Relaxed structures: InGa2AlO6

In InGa2AlO6, a fraction x of the Al atoms was replaced by Sc. Every composition used one cell of 20 atoms with 2 of these sites, and the atoms and the lattice relaxed.

In2Ga4ScAlO12 (P1), relaxed in PBEsol (VASP):
20
Lattice="-0.0012 -6.314 0.0005 -6.3337 1.5773 -0.0535 1.3788 3.1577 -5.7669" pbc="T T T"
O -2.969 -1.607 -5.317
O -2.959 1.604 -5.267
Ga -0.144 -3.168 -4.603
Ga -0.12 0.015 -4.605
O 0.827 -1.585 -4.441
O 0.806 1.588 -4.257
In -3.422 -0.015 -4.006
In -3.439 3.17 -3.948
O -1.366 -3.054 -3.192
O -1.35 -0.101 -3.202
O -3.573 1.55 -2.483
O -3.457 -1.555 -2.425
Al -1.521 -1.582 -1.83
Sc -1.535 -4.732 -1.733
O -5.948 -0.024 -1.571
O -5.833 -3.135 -1.514
Ga -4.989 1.55 -1.265
Ga -4.904 -1.551 -1.237
O -1.816 -0.129 -0.655
O -1.848 -3.029 -0.648
